Relaxed structures: GeSi2N4

In GeSi2N4, one Ge atom in 4 was replaced by In or Bi. All runs used one cell of 28 atoms, in which the atoms and the lattice relaxed.

In substituting for Ge in GeSi2N4 (Imma), 1 in 4, spin-polarized, relaxed in PBE (VASP):
{"group": "P2/m", "cell": {"a": 5.691, "b": 5.694, "c": 8.049, "beta": 90.23}, "sites": [["Ge", "1c", 0, 0, 0.5], ["Ge", "1e", 0.5, 0.5, 0], ["Ge", "1g", 0.5, 0, 0.5], ["In", "1b", 0, 0.5, 0], ["N", "2m", 0.0151, 0, 0.7498], ["N", "2m", 0.4844, 0, 0.7443], ["N", "2n", 0.0243, 0.5, 0.7317], ["N", "2n", 0.4862, 0.5, 0.7492], ["N", "4o", 0.2522, 0.2422, 0.5112], ["N", "4o", 0.2685, 0.2425, 0.9843], ["Si", "2m", 0.2566, 0, 0.1224], ["Si", "2n", 0.248, 0.5, 0.3819], ["Si", "4o", 0.2533, 0.2488, 0.7464]]}

Bi substituting for Ge in GeSi2N4 (Imma), 1 in 4, relaxed in PBE (VASP):
{"group": "P2/m", "cell": {"a": 5.761, "b": 5.724, "c": 8.095, "beta": 90.66}, "sites": [["Bi", "1b", 0, 0.5, 0], ["Ge", "1c", 0, 0, 0.5], ["Ge", "1e", 0.5, 0.5, 0], ["Ge", "1g", 0.5, 0, 0.5], ["N", "2m", 0.0157, 0, 0.7491], ["N", "2m", 0.485, 0, 0.7428], ["N", "2n", 0.0268, 0.5, 0.7257], ["N", "2n", 0.4877, 0.5, 0.7488], ["N", "4o", 0.2533, 0.2412, 0.5111], ["N", "4o", 0.2743, 0.2376, 0.9824], ["Si", "2m", 0.2598, 0, 0.1224], ["Si", "2n", 0.2466, 0.5, 0.3858], ["Si", "4o", 0.258, 0.2466, 0.743]]}
